Relaxed structures: FePtPdNi

Films of FePtPdNi with (11-20) faces were cut to different thicknesses. Each has the bulk's composition, and bare surfaces. The in-plane lattice was held at the bulk's, and all atoms relaxed.

FePtPdNi (R3m), spin-polarized, relaxed in PBEsol:
{"group": "R3m", "cell": {"a": 2.674, "c": 25.444}, "sites": [["Fe", "3a", 0, 0, 0.9995], ["Ni", "3a", 0, 0, 0.5005], ["Pd", "3a", 0, 0, 0.25], ["Pt", "3a", 0, 0, 0.7501]]}

FePtPdNi (R3m), spin-polarized, relaxed in r2SCAN:
{"group": "R3m", "cell": {"a": 2.7, "c": 25.652}, "sites": [["Fe", "3a", 0, 0, 0.9995], ["Ni", "3a", 0, 0, 0.5005], ["Pd", "3a", 0, 0, 0.2497], ["Pt", "3a", 0, 0, 0.7503]]}

The (11-20) surface of FePtPdNi (R3m), 4.0 Å film, spin-polarized, relaxed in PBEsol:
12
Lattice="8.6206 0 0 -0.8292 4.556 0 0 0 15.6736" pbc="T T F"
Pd 1.922 1.115 6.511
Pt 5.852 3.44 6.532
Fe 8.197 2.315 6.671
Ni 3.5 4.529 6.702
Fe 0.003 0.005 7.837
Pt 6.254 1.175 7.837
Ni 3.89 2.248 7.837
Pd 1.557 3.388 7.837
Fe 8.197 2.315 9.003
Ni 3.5 4.529 8.972
Pt 5.852 3.44 9.141
Pd 1.922 1.115 9.163

The (11-20) surface of FePtPdNi (R3m), 4.0 Å film, spin-polarized, relaxed in r2SCAN:
12
Lattice="8.6937 -0.0027 0 -0.8376 4.6023 0 0 0 15.6736" pbc="T T F"
Pd 1.93 1.121 6.496
Pt 5.868 3.449 6.546
Ni 4.362 0.01 6.672
Fe -0.416 2.368 6.662
Pt 6.343 1.177 7.837
Ni 3.924 2.207 7.837
Pd 1.594 3.42 7.837
Fe -0.836 4.601 7.837
Ni 4.362 0.01 9.002
Fe -0.416 2.368 9.012
Pt 5.868 3.449 9.128
Pd 1.93 1.121 9.178

The (11-20) surface of FePtPdNi (R3m), 5.3 Å film, spin-polarized, relaxed in PBEsol:
16
Lattice="8.6206 0 0 -0.8292 4.556 0 0 0 17.0104" pbc="T T F"
Pd 1.904 1.111 6.49
Pt 5.873 3.445 6.531
Fe -0.418 2.317 6.703
Ni 3.491 4.52 6.828
Ni 3.893 2.256 7.75
Fe 0.004 0.018 7.818
Pt 6.259 1.172 7.755
Pd 1.539 3.385 7.801
Pd 1.953 1.107 9.21
Fe -0.41 2.296 9.193
Pt 5.845 3.45 9.255
Ni 3.478 4.534 9.261
Ni 3.906 2.242 10.182
Fe -0.004 0.039 10.308
Pt 6.288 1.167 10.479
Pd 1.489 3.389 10.52

The (11-20) surface of FePtPdNi (R3m), 5.3 Å film, spin-polarized, relaxed in r2SCAN:
16
Lattice="8.6937 -0.0027 0 -0.8376 4.6023 0 0 0 17.0104" pbc="T T F"
Pd 1.925 1.13 6.478
Pt 5.895 3.467 6.529
Fe -0.422 2.33 6.663
Ni 3.532 4.546 6.78
Pt 6.331 1.177 7.743
Ni 3.923 2.319 7.764
Pd 1.547 3.436 7.787
Fe 7.855 4.595 7.823
Ni 4.342 0.018 9.246
Pd 1.966 1.135 9.224
Fe 8.274 2.294 9.187
Pt 5.912 3.478 9.267
Ni 3.951 2.245 10.23
Fe -0.003 0.029 10.347
Pt 6.314 1.166 10.481
Pd 1.506 3.431 10.533

The (11-20) surface of FePtPdNi (R3m), 6.7 Å film, spin-polarized, relaxed in PBEsol:
20
Lattice="8.6206 0 0 -0.8292 4.556 0 0 0 18.3472" pbc="T T F"
Pd 1.921 1.116 6.507
Pt 5.86 3.436 6.542
Fe -0.421 2.318 6.689
Ni 3.492 4.527 6.798
Fe 0.005 0.01 7.826
Pt 6.271 1.165 7.76
Ni 3.891 2.256 7.836
Pd 1.532 3.39 7.783
Ni 4.308 0.012 9.174
Pd 1.962 1.116 9.174
Fe -0.411 2.287 9.174
Pt 5.817 3.433 9.174
Fe 0.005 0.01 10.522
Ni 3.891 2.256 10.511
Pt 6.271 1.165 10.588
Pd 1.532 3.39 10.564
Ni 3.492 4.527 11.549
Fe -0.421 2.318 11.659
Pd 1.921 1.116 11.841
Pt 5.86 3.436 11.806

The (11-20) surface of FePtPdNi (R3m), 6.7 Å film, spin-polarized, relaxed in r2SCAN:
20
Lattice="8.6937 -0.0027 0 -0.8376 4.6023 0 0 0 18.3472" pbc="T T F"
Pd 1.96 1.125 6.484
Pt 5.876 3.466 6.525
Fe 8.265 2.346 6.644
Ni 3.517 4.583 6.751
Pt 6.349 1.175 7.747
Fe 0.005 0.01 7.785
Ni 3.924 2.275 7.839
Pd 1.528 3.419 7.768
Ni 4.344 0.007 9.174
Pd 1.983 1.123 9.174
Fe -0.405 2.309 9.174
Pt 5.859 3.459 9.174
Ni 3.924 2.275 10.508
Fe 0.005 0.01 10.563
Pt 6.349 1.175 10.6
Pd 1.528 3.419 10.579
Ni 3.517 4.583 11.596
Fe 8.265 2.346 11.704
Pt 5.876 3.466 11.822
Pd 1.96 1.125 11.863

The (11-20) surface of FePtPdNi (R3m), 8.0 Å film, spin-polarized, relaxed in PBEsol:
24
Lattice="8.6206 0 0 -0.8292 4.556 0 0 0 19.6841" pbc="T T F"
Pd 1.923 1.117 6.49
Pt 5.862 3.438 6.533
Fe 8.199 2.308 6.689
Ni 3.497 4.524 6.818
Fe 0.007 0.01 7.823
Pt 6.263 1.169 7.775
Pd 1.533 3.389 7.784
Ni 3.892 2.26 7.869
Pd 1.946 1.112 9.166
Fe -0.406 2.292 9.168
Pt 5.838 3.444 9.185
Ni 3.467 4.55 9.218
Fe 0.009 0.014 10.516
Pt 6.253 1.166 10.499
Ni 3.882 2.272 10.466
Pd 1.532 3.39 10.518
Ni 3.478 4.538 11.815
Pd 1.948 1.111 11.9
Fe -0.407 2.288 11.861
Pt 5.849 3.447 11.909
Ni 3.912 2.246 12.866
Fe 8.614 0.03 12.995
Pt 6.277 1.16 13.151
Pd 1.508 3.395 13.194

The (11-20) surface of FePtPdNi (R3m), 8.0 Å film, spin-polarized, relaxed in r2SCAN:
24
Lattice="8.6937 -0.0027 0 -0.8376 4.6023 0 0 0 19.6841" pbc="T T F"
Pd 1.966 1.141 6.452
Pt 5.9 3.462 6.504
Fe 8.267 2.318 6.619
Ni 3.527 4.566 6.735
Pt 6.326 1.168 7.745
Fe 0.007 0.01 7.771
Pd 1.538 3.436 7.754
Ni 3.924 2.284 7.855
Fe -0.414 2.316 9.122
Pd 1.949 1.129 9.161
Pt 5.885 3.471 9.187
Ni 3.496 4.599 9.201
Pt 6.303 1.169 10.497
Ni 3.914 2.298 10.483
Pd 1.531 3.43 10.524
Fe 0.005 0.015 10.562
Ni 3.505 4.585 11.83
Pd 1.957 1.135 11.93
Fe -0.412 2.311 11.913
Pt 5.907 3.469 11.939
Ni 3.945 2.265 12.949
Fe 8.686 0.017 13.065
Pt 6.318 1.161 13.18
Pd 1.547 3.442 13.232
